Relaxed structures: TaNb2CN2

Films of TaNb2CN2 with (010) faces were cut to different thicknesses. Each has the bulk's composition, and bare surfaces. Indices refer to the conventional cell of the ordered crystal (Immm). The in-plane lattice was held at the bulk's, and all atoms relaxed.

TaNb2CN2 (Immm), relaxed in LDA (VASP):
{"group": "Immm", "cell": {"a": 3.103, "b": 4.378, "c": 9.306}, "sites": [["C", "2c", 0, 0, 0.5], ["N", "4i", 0, 0, 0.1649], ["Nb", "4j", 0, 0.5, 0.1615], ["Ta", "2b", 0, 0.5, 0.5]]}

The (010) surface of TaNb2CN2 (Immm), 4.4 Å film, relaxed in LDA (VASP):
12
Lattice="9.3034 0 0 0 3.1033 0 0 0 15.1898" pbc="T T F"
N 3.168 1.552 6.332
N 6.135 1.552 6.332
Ta 4.652 0 6.543
C 0 1.552 6.582
Nb 1.612 0 6.66
Nb 7.692 0 6.66
Nb 3.04 1.552 8.53
Nb 6.264 1.552 8.53
C 4.652 0 8.608
Ta 0 1.552 8.647
N 1.483 0 8.858
N 7.82 0 8.858

The (010) surface of TaNb2CN2 (Immm), 6.6 Å film, relaxed in LDA (VASP):
18
Lattice="9.3034 0 0 0 3.1033 0 0 0 17.3796" pbc="T T F"
C 0 1.552 6.413
N 3.16 1.552 6.4
N 6.143 1.552 6.4
Nb 1.53 0 6.648
Ta 4.652 0 6.649
Nb 7.773 0 6.648
N 1.521 0 8.69
C 4.652 0 8.69
N 7.782 0 8.69
Ta 0 1.552 8.69
Nb 3.11 1.552 8.69
Nb 6.194 1.552 8.69
Nb 1.53 0 10.731
Ta 4.652 0 10.731
Nb 7.773 0 10.731
C 0 1.552 10.967
N 3.16 1.552 10.979
N 6.143 1.552 10.979

The (010) surface of TaNb2CN2 (Immm), 8.8 Å film, relaxed in LDA (VASP):
24
Lattice="9.3034 0 0 0 3.1033 0 0 0 19.5694" pbc="T T F"
N 3.169 1.552 6.304
N 6.134 1.552 6.304
C 0 1.552 6.464
Ta 4.652 0 6.57
Nb 1.549 0 6.653
Nb 7.754 0 6.653
C 4.652 0 8.633
Nb 3.09 1.552 8.579
Nb 6.214 1.552 8.579
Ta 0 1.552 8.724
N 1.502 0 8.752
N 7.801 0 8.752
Ta 4.652 0 10.846
N 3.149 1.552 10.817
N 6.154 1.552 10.817
C 0 1.552 10.936
Nb 1.562 0 10.99
Nb 7.741 0 10.99
Nb 3.103 1.552 12.916
Nb 6.201 1.552 12.916
Ta 0 1.552 12.999
C 4.652 0 13.105
N 1.483 0 13.265
N 7.821 0 13.265
